Relaxed structures: Cu2HgSiTe4

In Cu2HgSiTe4, one Hg atom in 4 was replaced by Mn or Sn. All runs used one cell of 32 atoms, in which the atoms and the lattice relaxed.

Cu2HgSiTe4 (I-42m), relaxed in r2SCANh:
{"group": "I-42m", "cell": {"a": 6.137, "c": 11.85}, "sites": [["Cu", "4d", 0, 0.5, 0.25], ["Hg", "2a", 0, 0, 0], ["Si", "2b", 0, 0, 0.5], ["Te", "8i", 0.2287, 0.2287, 0.6341]]}

Mn substituting for Hg in Cu2HgSiTe4 (I-42m), 1 in 4, spin-polarized, relaxed in r2SCAN:
{"group": "I-4m2", "cell": {"a": 8.677, "c": 23.65}, "sites": [["Cu", "16j", 0.2478, 0.2489, 0.1245], ["Hg", "2b", 0, 0, 0.5], ["Hg", "2c", 0, 0.5, 0.25], ["Hg", "2d", 0, 0.5, 0.75], ["Mn", "2a", 0, 0, 0], ["Si", "4e", 0, 0, 0.2511], ["Si", "4f", 0, 0.5, 0.5007], ["Te", "8i", 0, 0.2282, 0.817], ["Te", "8i", 0, 0.2306, 0.3184], ["Te", "8i", 0, 0.265, 0.0647], ["Te", "8i", 0, 0.2708, 0.5681]]}

Mn substituting for Hg in Cu2HgSiTe4 (I-42m), 1 in 4, spin-polarized, relaxed in PBEsol:
{"group": "I-4m2", "cell": {"a": 8.595, "c": 23.427}, "sites": [["Cu", "16j", 0.2469, 0.2486, 0.1242], ["Hg", "2b", 0, 0, 0.5], ["Hg", "2c", 0, 0.5, 0.25], ["Hg", "2d", 0, 0.5, 0.75], ["Mn", "2a", 0, 0, 0], ["Si", "4e", 0, 0, 0.2515], ["Si", "4f", 0, 0.5, 0.5007], ["Te", "8i", 0, 0.2295, 0.8175], ["Te", "8i", 0, 0.2329, 0.3194], ["Te", "8i", 0, 0.2606, 0.0644], ["Te", "8i", 0, 0.2691, 0.5688]]}

Mn substituting for Hg in Cu2HgSiTe4 (I-42m), 1 in 4, spin-polarized, relaxed in r2SCAN+rVV10:
{"group": "I-4m2", "cell": {"a": 8.633, "c": 23.504}, "sites": [["Cu", "16j", 0.2478, 0.2489, 0.1245], ["Hg", "2b", 0, 0, 0.5], ["Hg", "2c", 0, 0.5, 0.25], ["Hg", "2d", 0, 0.5, 0.75], ["Mn", "2a", 0, 0, 0], ["Si", "4e", 0, 0, 0.2512], ["Si", "4f", 0, 0.5, 0.5006], ["Te", "8i", 0, 0.2286, 0.8171], ["Te", "8i", 0, 0.2312, 0.3186], ["Te", "8i", 0, 0.2644, 0.0648], ["Te", "8i", 0, 0.2703, 0.5682]]}

Mn substituting for Hg in Cu2HgSiTe4 (I-42m), 1 in 4, spin-polarized, relaxed in HSE06:
{"group": "I-4m2", "cell": {"a": 8.693, "c": 23.797}, "sites": [["Cu", "16j", 0.2483, 0.2493, 0.1247], ["Hg", "2b", 0, 0, 0.5], ["Hg", "2c", 0, 0.5, 0.25], ["Hg", "2d", 0, 0.5, 0.75], ["Mn", "2a", 0, 0, 0], ["Si", "4e", 0, 0, 0.2508], ["Si", "4f", 0, 0.5, 0.5006], ["Te", "8i", 0, 0.2275, 0.8161], ["Te", "8i", 0, 0.2292, 0.317], ["Te", "8i", 0, 0.2679, 0.0643], ["Te", "8i", 0, 0.2716, 0.5669]]}

Mn substituting for Hg in Cu2HgSiTe4 (I-42m), 1 in 4, spin-polarized, relaxed in r2SCANh:
{"group": "I-4m2", "cell": {"a": 8.662, "c": 23.678}, "sites": [["Cu", "16j", 0.2483, 0.2491, 0.1246], ["Hg", "2b", 0, 0, 0.5], ["Hg", "2c", 0, 0.5, 0.25], ["Hg", "2d", 0, 0.5, 0.75], ["Mn", "2a", 0, 0, 0], ["Si", "4e", 0, 0, 0.2509], ["Si", "4f", 0, 0.5, 0.5006], ["Te", "8i", 0, 0.228, 0.8166], ["Te", "8i", 0, 0.23, 0.3177], ["Te", "8i", 0, 0.2666, 0.0647], ["Te", "8i", 0, 0.2711, 0.5675]]}

Sn substituting for Hg in Cu2HgSiTe4 (I-42m), 1 in 4, spin-polarized, relaxed in r2SCAN:
{"group": "I-4m2", "cell": {"a": 8.811, "c": 23.485}, "sites": [["Cu", "16j", 0.2459, 0.2496, 0.6261], ["Hg", "2b", 0, 0, 0.5], ["Hg", "2c", 0, 0.5, 0.25], ["Hg", "2d", 0, 0.5, 0.75], ["Si", "4e", 0, 0, 0.2489], ["Si", "4f", 0, 0.5, 0.0009], ["Sn", "2a", 0, 0, 0], ["Te", "8i", 0, 0.2266, 0.3167], ["Te", "8i", 0, 0.2291, 0.818], ["Te", "8i", 0, 0.2714, 0.5671], ["Te", "8i", 0, 0.2831, 0.0723]]}

Sn substituting for Hg in Cu2HgSiTe4 (I-42m), 1 in 4, spin-polarized, relaxed in PBEsol:
{"group": "I-4m2", "cell": {"a": 8.722, "c": 23.327}, "sites": [["Cu", "16j", 0.2461, 0.2498, 0.6261], ["Hg", "2b", 0, 0, 0.5], ["Hg", "2c", 0, 0.5, 0.25], ["Hg", "2d", 0, 0.5, 0.75], ["Si", "4e", 0, 0, 0.2491], ["Si", "4f", 0, 0.5, 0.0002], ["Sn", "2a", 0, 0, 0], ["Te", "8i", 0, 0.2288, 0.3174], ["Te", "8i", 0, 0.2309, 0.8185], ["Te", "8i", 0, 0.2696, 0.568], ["Te", "8i", 0, 0.2822, 0.0729]]}

Sn substituting for Hg in Cu2HgSiTe4 (I-42m), 1 in 4, spin-polarized, relaxed in r2SCAN+rVV10:
{"group": "I-4m2", "cell": {"a": 8.767, "c": 23.324}, "sites": [["Cu", "16j", 0.2458, 0.2496, 0.6261], ["Hg", "2b", 0, 0, 0.5], ["Hg", "2c", 0, 0.5, 0.25], ["Hg", "2d", 0, 0.5, 0.75], ["Si", "4e", 0, 0, 0.2488], ["Si", "4f", 0, 0.5, 0.0009], ["Sn", "2a", 0, 0, 0], ["Te", "8i", 0, 0.2271, 0.3168], ["Te", "8i", 0, 0.2297, 0.8182], ["Te", "8i", 0, 0.2709, 0.5672], ["Te", "8i", 0, 0.2829, 0.0726]]}
